Computed properties of TiSnTaS6 (P3m1)

The starting structure is that of SnS2 (P-3m1), with 1/3 of the Sn replaced by Ti and 1/3 of the Sn replaced by Ta in one ordered arrangement.

r2SCAN+D3(BJ): meta-GGA DFT (VASP), gave the structure
PBE+D3(BJ): plane-wave DFT (GPAW), relaxed for itself

Computing times, on virtual CPUs of a shared server
Method | k-points | One run
r2SCAN+D3(BJ) (VASP) | 11×11×2 | not given
r2SCAN+D3(BJ) (GPAW) | 11×11×2 | 2.4 min on 4 CPUs
PBE+D3(BJ) (GPAW) | 11×11×2 | 95 s on 2 CPUs
r2SCAN (GPAW) | 11×11×2 | 2 min on 4 CPUs
One run is the wall time to compute the 9-atom cell from scratch, at fixed geometry with those k-points, plus any analysis of its bands, orbitals and charges, which differs between methods.

The density of states is a broadened average over interpolated bands, and can be 20% or more from the value at the Fermi level itself. The formation energy's elemental references include the S8 molecule.

The crystal is trigonal (P3m1). Its primitive cell in extended XYZ format, in Å:
9
Lattice="-1.7407 3.0149 0 -1.7407 -3.0149 0 0 0 17.534" pbc="T T T"
S -1.741 -1.005 16.034
S -1.741 1.005 13.082
S -1.741 -1.005 10.15
S -1.741 1.005 7.272
S -1.741 -1.005 4.518
S -1.741 1.005 1.546
Ti 0 0 5.892
Sn 0 0 0.027
Ta 0 0 11.615

Formation energy (eV/atom): r2SCAN+D3(BJ) gives −1.103, PBE+D3(BJ) gives −1.013
Volume per atom (Å³): r2SCAN+D3(BJ) gives 20.45, PBE+D3(BJ) gives 19.69
Density of states at E_F (states/eV per atom): r2SCAN+D3(BJ) gives 0.27, PBE+D3(BJ) gives 0.27

It has no band gap in r2SCAN+D3(BJ), and the states at the Fermi level are mainly Ta d and Ti d.